Relaxed structures: Ni2GeSi

A uniaxial stress strained Ni2GeSi along [100]. Positive strain is tensile. Indices refer to the conventional cell of the ordered crystal (P21/m). The atoms and the rest of the lattice relaxed, so that the only stress is the imposed one.

Ni2GeSi (P21/m), -2.4% uniaxial strain along [100], relaxed in PBEsol (VASP):
{"group": "P2_1/m", "cell": {"a": 5.102, "b": 3.437, "c": 5.659, "beta": 90.0}, "sites": [["Ge", "2e", 0.1861, 0.25, 0.4062], ["Ni", "2e", 0.0132, 0.25, 0.8207], ["Ni", "2e", 0.496, 0.75, 0.2998], ["Si", "2e", 0.3179, 0.75, 0.9153]]}

Ni2GeSi (P21/m), -1.2% uniaxial strain along [100], relaxed in PBEsol (VASP):
{"group": "P2_1/m", "cell": {"a": 5.164, "b": 3.405, "c": 5.659, "beta": 90.04}, "sites": [["Ge", "2e", 0.1864, 0.75, 0.5921], ["Ni", "2e", 0.0129, 0.75, 0.179], ["Ni", "2e", 0.4968, 0.25, 0.6995], ["Si", "2e", 0.3175, 0.25, 0.0829]]}

Ni2GeSi (P21/m), +1.2% uniaxial strain along [100], relaxed in PBEsol (VASP):
{"group": "P2_1/m", "cell": {"a": 5.29, "b": 3.351, "c": 5.655, "beta": 90.14}, "sites": [["Ge", "2e", 0.187, 0.75, 0.5896], ["Ni", "2e", 0.0129, 0.75, 0.1785], ["Ni", "2e", 0.4983, 0.25, 0.6984], ["Si", "2e", 0.3167, 0.25, 0.0797]]}

Ni2GeSi (P21/m), +2.4% uniaxial strain along [100], relaxed in PBEsol (VASP):
{"group": "P2_1/m", "cell": {"a": 5.352, "b": 3.329, "c": 5.642, "beta": 90.24}, "sites": [["Ge", "2e", 0.1872, 0.75, 0.5889], ["Ni", "2e", 0.0134, 0.75, 0.1781], ["Ni", "2e", 0.4991, 0.25, 0.6975], ["Si", "2e", 0.3164, 0.25, 0.0782]]}

Ni2GeSi (P21/m), +2.4% uniaxial strain along [100], other dimensions held, relaxed in PBEsol (VASP):
{"group": "P2_1/m", "cell": {"a": 5.352, "b": 3.375, "c": 5.661, "beta": 90.09}, "sites": [["Ge", "2e", 0.1878, 0.75, 0.5901], ["Ni", "2e", 0.0124, 0.75, 0.1786], ["Ni", "2e", 0.4992, 0.25, 0.6989], ["Si", "2e", 0.3157, 0.25, 0.0799]]}
